Cd5Hg3S7Se (R3m)

The starting structure is that of CdS (F-43m), with 3/8 of the Cd replaced by Hg and 1/8 of the S replaced by Se in one ordered arrangement.

How was it computed?
We optimised the atoms and lattice with plane-wave PBE in Quantum ESPRESSO, keeping the symmetry. We then ran LAK (VASP) on the result. For comparison we relaxed it with the machine-learned potential PET-OMat-S.

Computing times, on virtual CPUs of a shared server
Method | k-points | One run
PBE (Quantum ESPRESSO) | 7×7×7 | 5.5 min on 16 CPUs
LAK (VASP) | 7×7×7 | not given
PET-OMat-S | n/a | under 1 s on 1 CPU
One run is the wall time to compute the 16-atom cell from scratch, at fixed geometry with those k-points, plus any analysis of its bands, orbitals and charges, which differs between methods.

Spin-orbit coupling is left out of the properties listed below, though the crystal holds Hg. The formation energy's elemental references include the S8 molecule.

What does the calculation predict?
Property | Method and value
Band gap (eV) | PBE gives 0.00, LAK gives 0.34
Formation energy (eV/atom) | PBE gives −0.451, PET-OMat-S gives −0.451
Volume per atom (Å³) | PBE gives 26.90, PET-OMat-S gives 26.90
Bulk modulus (GPa) | PET-OMat-S gives 50

It has no band gap in PBE. Local-orbital LDA in the program SIESTA disagrees on the volume per atom, giving 24.77 Å³.

What is known of its stability?
At 0 K, PET-OMat-S finds no imaginary vibration in a supercell of 64 atoms.

Where are the atoms?
data_Cd5Hg3S7Se
_symmetry_space_group_name_H-M 'R3m'
_symmetry_Int_Tables_number 160
_cell_length_a 4.237
_cell_length_b 4.237
_cell_length_c 83.044
_cell_angle_alpha 90
_cell_angle_beta 90
_cell_angle_gamma 120
loop_
_atom_site_label
_atom_site_fract_x
_atom_site_fract_y
_atom_site_fract_z
S1 0 0 0.0298
S2 0 0 0.7826
S3 0 0 0.1568
S4 0 0 0.5318
S5 0 0 0.907
S6 0 0 0.2812
S7 0 0 0.6555
Se1 0 0 0.4054
Cd1 0 0 0.9987
Cd2 0 0 0.373
Cd3 0 0 0.1258
Cd4 0 0 0.2501
Cd5 0 0 0.6245
Hg1 0 0 0.7516
Hg2 0 0 0.5006
Hg3 0 0 0.8756